Relaxed structures: Fe6Pt5Ni

Biaxial strain was applied to Fe6Pt5Ni in the (100) plane. Positive strain is tensile. Indices refer to the conventional cell of the ordered crystal (Immm). On the tetragonal axes of the simpler crystal in which Ni and Pt aren't told apart, (100) is of the type {110}. The atoms and the rest of the lattice relaxed, so that the only stress is the imposed one.

Fe6Pt5Ni (Immm), spin-polarized, relaxed in PBEsol:
{"group": "Immm", "cell": {"a": 3.744, "b": 7.418, "c": 11.241}, "sites": [["Fe", "4g", 0, 0.2461, 0], ["Fe", "8l", 0, 0.2527, 0.3361], ["Ni", "2b", 0, 0.5, 0.5], ["Pt", "2c", 0, 0, 0.5], ["Pt", "4i", 0, 0, 0.1598], ["Pt", "4j", 0, 0.5, 0.1688]]}

Fe6Pt5Ni (Immm), -1% biaxial strain in the (100) plane, spin-polarized, relaxed in PBEsol:
{"group": "Immm", "cell": {"a": 3.788, "b": 7.343, "c": 11.129}, "sites": [["Fe", "4g", 0, 0.2464, 0], ["Fe", "8l", 0, 0.2531, 0.3365], ["Ni", "2b", 0, 0.5, 0.5], ["Pt", "2c", 0, 0, 0.5], ["Pt", "4i", 0, 0, 0.1604], ["Pt", "4j", 0, 0.5, 0.1686]]}

Fe6Pt5Ni (Immm), -1% biaxial strain in the (100) plane, spin-polarized, relaxed in r2SCAN:
{"group": "Immm", "cell": {"a": 3.863, "b": 7.344, "c": 11.352}, "sites": [["Fe", "4g", 0, 0.2463, 0], ["Fe", "8l", 0, 0.2532, 0.3368], ["Ni", "2b", 0, 0.5, 0.5], ["Pt", "2c", 0, 0, 0.5], ["Pt", "4i", 0, 0, 0.1609], ["Pt", "4j", 0, 0.5, 0.1685]]}

Fe6Pt5Ni (Immm), +1% biaxial strain in the (100) plane, spin-polarized, relaxed in PBEsol:
{"group": "Immm", "cell": {"a": 3.698, "b": 7.492, "c": 11.354}, "sites": [["Fe", "4g", 0, 0.2458, 0], ["Fe", "8l", 0, 0.2524, 0.3358], ["Ni", "2b", 0, 0.5, 0.5], ["Pt", "2c", 0, 0, 0.5], ["Pt", "4i", 0, 0, 0.1593], ["Pt", "4j", 0, 0.5, 0.169]]}

Fe6Pt5Ni (Immm), +1% biaxial strain in the (100) plane, spin-polarized, relaxed in r2SCAN:
{"group": "Immm", "cell": {"a": 3.761, "b": 7.493, "c": 11.581}, "sites": [["Fe", "4g", 0, 0.2458, 0], ["Fe", "8l", 0, 0.2523, 0.3358], ["Ni", "2b", 0, 0.5, 0.5], ["Pt", "2c", 0, 0, 0.5], ["Pt", "4i", 0, 0, 0.1596], ["Pt", "4j", 0, 0.5, 0.1689]]}

Fe6Pt5Ni (Immm), +2% biaxial strain in the (100) plane, spin-polarized, relaxed in PBEsol:
{"group": "Immm", "cell": {"a": 3.652, "b": 7.566, "c": 11.466}, "sites": [["Fe", "4g", 0, 0.2453, 0], ["Fe", "8l", 0, 0.2521, 0.3355], ["Ni", "2b", 0, 0.5, 0.5], ["Pt", "2c", 0, 0, 0.5], ["Pt", "4i", 0, 0, 0.1588], ["Pt", "4j", 0, 0.5, 0.1692]]}

Fe6Pt5Ni (Immm), +2% biaxial strain in the (100) plane, spin-polarized, relaxed in r2SCAN:
{"group": "Immm", "cell": {"a": 3.71, "b": 7.567, "c": 11.696}, "sites": [["Fe", "4g", 0, 0.2454, 0], ["Fe", "8l", 0, 0.2519, 0.3354], ["Ni", "2b", 0, 0.5, 0.5], ["Pt", "2c", 0, 0, 0.5], ["Pt", "4i", 0, 0, 0.1591], ["Pt", "4j", 0, 0.5, 0.169]]}

Fe6Pt5Ni (Immm), +2% biaxial strain in the (100) plane, other dimensions held, spin-polarized, relaxed in PBEsol:
{"group": "Immm", "cell": {"a": 3.744, "b": 7.566, "c": 11.466}, "sites": [["Fe", "4g", 0, 0.246, 0], ["Fe", "8l", 0, 0.2524, 0.3358], ["Ni", "2b", 0, 0.5, 0.5], ["Pt", "2c", 0, 0, 0.5], ["Pt", "4i", 0, 0, 0.1594], ["Pt", "4j", 0, 0.5, 0.1689]]}

Fe6Pt5Ni (Immm), +2% biaxial strain in the (100) plane, other dimensions held, spin-polarized, relaxed in r2SCAN:
{"group": "Immm", "cell": {"a": 3.812, "b": 7.567, "c": 11.696}, "sites": [["Fe", "4g", 0, 0.246, 0], ["Fe", "8l", 0, 0.2522, 0.3357], ["Ni", "2b", 0, 0.5, 0.5], ["Pt", "2c", 0, 0, 0.5], ["Pt", "4i", 0, 0, 0.1596], ["Pt", "4j", 0, 0.5, 0.1689]]}
